Crystal record: Ca3InN3 (Cmcm)

The starting structure is a calculated one from the Open Quantum Materials Database.

We optimised the atoms and lattice with plane-wave HSE06 in our DFT code, keeping the symmetry. For comparison we relaxed it with r2SCAN (our DFT code) and the machine-learned potential SevenNet-l3i5.

Computing times, on virtual CPUs of a shared AMD EPYC server
Method | k-points | One run
HSE06 (our DFT code) | 4×4×5 | 46 s on 4 CPUs
r2SCAN (our DFT code) | 4×4×5 | 46 s on 1 CPU
r2SCAN+rVV10 (our DFT code) | 4×4×5 | 39 s on 2 CPUs
TM (VASP) | 4×4×5 | not given
HISS (our DFT code) | 2×2×3 | 53 s on 1 CPU
SevenNet-l3i5 | n/a | under 1 s on 1 CPU
One run is the wall time to compute the 14-atom cell from scratch, at fixed geometry with those k-points, plus any analysis of its bands, orbitals and charges, which differs between methods.

The crystal is orthorhombic (Cmcm). Its primitive cell in POSCAR format:
Ca3InN3
1.0
4.5762 -5.2119 0
4.5762 5.2119 0
0 0 5.0259
N Ca In
6 6 2
Direct
0.1195 0.8805 0.75
0.8805 0.1195 0.25
0.5974 0.8442 0.75
0.4026 0.1558 0.25
0.8442 0.5974 0.25
0.1558 0.4026 0.75
0.8984 0.1016 0.75
0.1016 0.8984 0.25
0.868 0.6264 0.75
0.132 0.3736 0.25
0.6264 0.868 0.25
0.3736 0.132 0.75
0.3283 0.6717 0.75
0.6717 0.3283 0.25

Ca has 5 N at 2.30 to 2.68 Å; In has 3 N at 2.08 to 2.18 Å.

Property | HSE06 | r2SCAN | SevenNet-l3i5
Band gap (eV) | 0.96 | 0.42 | n/a
Formation energy (eV/atom) | −0.539 | −0.755 | −0.616
Volume per atom (Å³) | 17.12 | 17.08 | 17.36
Bulk modulus (GPa) | n/a | n/a | 63
Harmonic-mean electron mass (m_e) | n/a | 0.220 | n/a
Harmonic-mean hole mass (m_e) | n/a | 0.42 | n/a

In HSE06 the gap is direct. The hybrid HISS in our DFT code disagrees on the band gap, giving 1.44 eV. TM typically makes a semiconductor's gap 1.0 eV too narrow. TM in the program VASP disagrees on the band gap, giving 0.16 eV.

At 0 K, PBEsol in our DFT code finds no imaginary vibration at the zone centre.